Relaxed structures: LiCl

Hydrostatic pressure was applied to LiCl. The atoms and the lattice relaxed at each pressure.

LiCl (Fm-3m), relaxed in PBEsol (GPAW):
{"group": "Fm-3m", "cell": {"a": 5.073}, "sites": [["Cl", "4b", 0, 0, 0.5], ["Li", "4a", 0, 0, 0]]}

LiCl (Fm-3m), at 2 GPa, relaxed in PBEsol (GPAW):
{"group": "Fm-3m", "cell": {"a": 4.991}, "sites": [["Cl", "4b", 0, 0, 0.5], ["Li", "4a", 0, 0, 0]]}

LiCl (Fm-3m), at 2 GPa, relaxed in PBE (Quantum ESPRESSO):
{"group": "Fm-3m", "cell": {"a": 5.056}, "sites": [["Cl", "4b", 0, 0, 0.5], ["Li", "4a", 0, 0, 0]]}

LiCl (Fm-3m), at 4 GPa, relaxed in PBEsol (GPAW):
{"group": "Fm-3m", "cell": {"a": 4.924}, "sites": [["Cl", "4b", 0, 0, 0.5], ["Li", "4a", 0, 0, 0]]}

LiCl (Fm-3m), at 4 GPa, relaxed in PBE (Quantum ESPRESSO):
{"group": "Fm-3m", "cell": {"a": 4.98}, "sites": [["Cl", "4b", 0, 0, 0.5], ["Li", "4a", 0, 0, 0]]}

LiCl (Fm-3m), at 6 GPa, relaxed in PBEsol (GPAW):
{"group": "Fm-3m", "cell": {"a": 4.867}, "sites": [["Cl", "4b", 0, 0, 0.5], ["Li", "4a", 0, 0, 0]]}

LiCl (Fm-3m), at 6 GPa, relaxed in PBE (Quantum ESPRESSO):
{"group": "Fm-3m", "cell": {"a": 4.917}, "sites": [["Cl", "4b", 0, 0, 0.5], ["Li", "4a", 0, 0, 0]]}
